Relaxed structures: YSb

In YSb, every Sb atom was replaced by P, As or Bi. Each began in the structure of YSb, and the atoms and the lattice relaxed within its symmetry.

YSb (Fm-3m), relaxed in optB86b-vdW (VASP):
{"group": "Fm-3m", "cell": {"a": 6.161}, "sites": [["Sb", "4a", 0, 0, 0], ["Y", "4b", 0, 0, 0.5]]}

YP (Fm-3m), relaxed in optB86b-vdW (VASP):
{"group": "Fm-3m", "cell": {"a": 5.64}, "sites": [["P", "4a", 0, 0, 0], ["Y", "4b", 0, 0, 0.5]]}

YP (Fm-3m), relaxed in PBE (CP2K):
{"group": "Fm-3m", "cell": {"a": 5.677}, "sites": [["P", "4a", 0, 0, 0], ["Y", "4b", 0, 0, 0.5]]}

YAs (Fm-3m), relaxed in optB86b-vdW (VASP):
{"group": "Fm-3m", "cell": {"a": 5.791}, "sites": [["As", "4a", 0, 0, 0], ["Y", "4b", 0, 0, 0.5]]}

YBi (Fm-3m), relaxed in optB86b-vdW (VASP):
{"group": "Fm-3m", "cell": {"a": 6.28}, "sites": [["Bi", "4a", 0, 0, 0], ["Y", "4b", 0, 0, 0.5]]}

YBi (Fm-3m), relaxed in r2SCAN+rVV10 (VASP):
{"group": "Fm-3m", "cell": {"a": 6.297}, "sites": [["Bi", "4a", 0, 0, 0], ["Y", "4b", 0, 0, 0.5]]}

YBi (Fm-3m), relaxed in PBE (CP2K):
{"group": "Fm-3m", "cell": {"a": 6.36}, "sites": [["Bi", "4a", 0, 0, 0], ["Y", "4b", 0, 0, 0.5]]}

YBi (Fm-3m), held on the lattice of YSb, relaxed in PBEsol (our DFT code):
{"group": "Fm-3m", "cell": {"a": 6.116}, "sites": [["Bi", "4a", 0, 0, 0], ["Y", "4b", 0, 0, 0.5]]}

YBi (Fm-3m), held on the lattice of YSb, relaxed in optB86b-vdW (VASP):
{"group": "Fm-3m", "cell": {"a": 6.161}, "sites": [["Bi", "4a", 0, 0, 0], ["Y", "4b", 0, 0, 0.5]]}

YBi (Fm-3m), held on the lattice of YSb, relaxed in PBE (CP2K):
{"group": "Fm-3m", "cell": {"a": 6.218}, "sites": [["Bi", "4a", 0, 0, 0], ["Y", "4b", 0, 0, 0.5]]}
